Magnetic moments of NaAgCr3O7 (Fmmm)

The starting structure is that of NaLiTi3O7 (Fmmm), with Ti replaced by Cr, and Li replaced by Ag.

VASP relaxed the atoms and the lattice in PBE+U, with PBE PAW potentials (O, Na_pv, Cr_pv, Ag), a 520 eV cutoff, Gaussian smearing of 0.05 eV, U = 3.7 eV on Cr d and 5×5×5 k-points along the computed cell's own vectors. r2SCAN was run once at that geometry, with no U, from the same starting spins. Its potential for Cr has the 3p shell in the core. The spins are collinear and spin–orbit coupling is left out, so no moment has an orbital part. An atom's moment is the part within a sphere round it, so the atoms' moments needn't add up to the cell's. In a test, such moments on V to Ni lay typically 0.2 to 0.4 μB from measured ordered moments. In a test, a search of spin orders like the one below ended with antiparallel spins for three in four known antiferromagnets, and with parallel ones for seven in eight ferromagnets.

Computing times, on virtual CPUs of a shared Intel Xeon server
Method | k-points | Work | Runs | Total CPU time
PBE+U (VASP) | 5×5×5 | 1 cell of 24 atoms, relaxed | 6 | 12 h
r2SCAN (VASP) | 5×5×5 | 1 cell of 24 atoms, fixed geometry | 1 | 98 min
A total includes any relaxation, mostly from another method's geometry, and further runs for band edges, spin states, other properties or references, whose cells and meshes can differ.

In a metal, r2SCAN tends to overstate moments. The PBE+U formation energy is against the pure elements, each relaxed by the same method but with no U on Cr. It includes the fitted corrections of Wang et al. (2021) that the Materials Project uses: −0.687 eV for each O and −1.999 eV for each Cr. In a test on known compounds, such values lay typically 0.05 eV per atom from measured enthalpies, and over 0.18 in one case of ten. It doesn't show whether the crystal is stable against other compounds.

The crystal is orthorhombic, Fmmm (No. 69), with a = 5.800 Å, b = 11.366 Å, c = 16.676 Å. These and the sites are of the conventional cell, and the computed one has 24 atoms.

Element | Site | Position | Spin moment in PBE+U (μB) | Spin moment in r2SCAN (μB)
O | 16m | 0, 0.1371, 0.2301 | −0.18 | −0.12
O | 16j | 1/4, 1/4, 0.1334 | −0.16 | −0.10
O | 16n | 0.2163, 0, 0.0929 | −0.25 | −0.19
O | 8h | 0, 0.1781, 0 | −0.29 | −0.21
Na | 8h | 0, 0.3760, 0 | 0.00 | 0.00
Cr | 8f | 1/4, 1/4, 1/4 | 2.56 | 2.37
Cr | 16m | 0, 0.1319, 0.1061 | 2.62 | 2.42
Ag | 8i | 0, 0, 0.3224 | −0.31 | −0.24

Net spin moment of the 24-atom cell: PBE+U gives 12.00 μB, r2SCAN gives 12.00 μB
Formation energy: PBE+U gives −1.773 eV/atom
Volume: PBE+U gives 11.45 Å³ per atom

In PBE+U the state given has parallel spins, and no gap or one of under 0.1 eV. Its spins started with sizes of 4 μB on Cr. The crystal was first relaxed from a start with parallel spins, and two other patterns of signs were then tried at that geometry. The first state is the one given. The nearest other had antiparallel spins that don't cancel, with a net moment of 8.00 μB for this cell, and lay 62 meV per atom of Cr above it. An order that wasn't tried may lie lower. The relaxation kept the symmetry of the atoms and their starting spins. Any distortions of under 0.02 Å were then averaged out.